Relaxed structures: V2W3Sn

In V2W3Sn, every V atom was replaced by Ti, Mn, Nb or Ta. Each began in the structure of V2W3Sn, and the atoms and the lattice relaxed within its symmetry.

V2W3Sn (Cmmm), relaxed in SG4 (VASP):
{"group": "Cmmm", "cell": {"a": 4.352, "b": 13.037, "c": 3.263}, "sites": [["Sn", "2c", 0, 0.5, 0.5], ["V", "4j", 0, 0.1638, 0.5], ["W", "2a", 0, 0, 0], ["W", "4i", 0, 0.3244, 0]]}

Ti2W3Sn (Cmmm), unstable to distortion according to a learned potential, relaxed in PBEsol (VASP):
{"group": "Cmmm", "cell": {"a": 4.385, "b": 13.013, "c": 3.423}, "sites": [["Sn", "2c", 0, 0.5, 0.5], ["Ti", "4j", 0, 0.161, 0.5], ["W", "2a", 0, 0, 0], ["W", "4i", 0, 0.3239, 0]]}

Mn2W3Sn (Cmmm), spin-polarized, relaxed in PBEsol (VASP):
{"group": "Cmmm", "cell": {"a": 4.231, "b": 9.749, "c": 4.281}, "sites": [["Mn", "4j", 0, 0.1758, 0.5], ["Sn", "2c", 0, 0.5, 0.5], ["W", "2a", 0, 0, 0], ["W", "4i", 0, 0.3247, 0]]}

Nb2W3Sn (Cmmm), relaxed in PBEsol (VASP):
{"group": "Cmmm", "cell": {"a": 4.458, "b": 13.555, "c": 3.356}, "sites": [["Nb", "4j", 0, 0.1627, 0.5], ["Sn", "2c", 0, 0.5, 0.5], ["W", "2a", 0, 0, 0], ["W", "4i", 0, 0.3278, 0]]}

Ta2W3Sn (Cmmm), relaxed in PBEsol (VASP):
{"group": "Cmmm", "cell": {"a": 4.475, "b": 13.565, "c": 3.346}, "sites": [["Sn", "2c", 0, 0.5, 0.5], ["Ta", "4j", 0, 0.1637, 0.5], ["W", "2a", 0, 0, 0], ["W", "4i", 0, 0.3288, 0]]}

Ta2W3Sn (Cmmm), relaxed in SG4 (VASP):
{"group": "Cmmm", "cell": {"a": 4.478, "b": 13.569, "c": 3.349}, "sites": [["Sn", "2c", 0, 0.5, 0.5], ["Ta", "4j", 0, 0.1637, 0.5], ["W", "2a", 0, 0, 0], ["W", "4i", 0, 0.329, 0]]}

Nb2W3Sn (Cmmm), held on the lattice of V2W3Sn, relaxed in r2SCAN (VASP):
{"group": "Cmmm", "cell": {"a": 4.372, "b": 13.069, "c": 3.291}, "sites": [["Nb", "4j", 0, 0.1624, 0.5], ["Sn", "2c", 0, 0.5, 0.5], ["W", "2a", 0, 0, 0], ["W", "4i", 0, 0.3288, 0]]}

Nb2W3Sn (Cmmm), held on the lattice of V2W3Sn, relaxed in PBEsol (VASP):
{"group": "Cmmm", "cell": {"a": 4.351, "b": 13.03, "c": 3.258}, "sites": [["Nb", "4j", 0, 0.1626, 0.5], ["Sn", "2c", 0, 0.5, 0.5], ["W", "2a", 0, 0, 0], ["W", "4i", 0, 0.3284, 0]]}
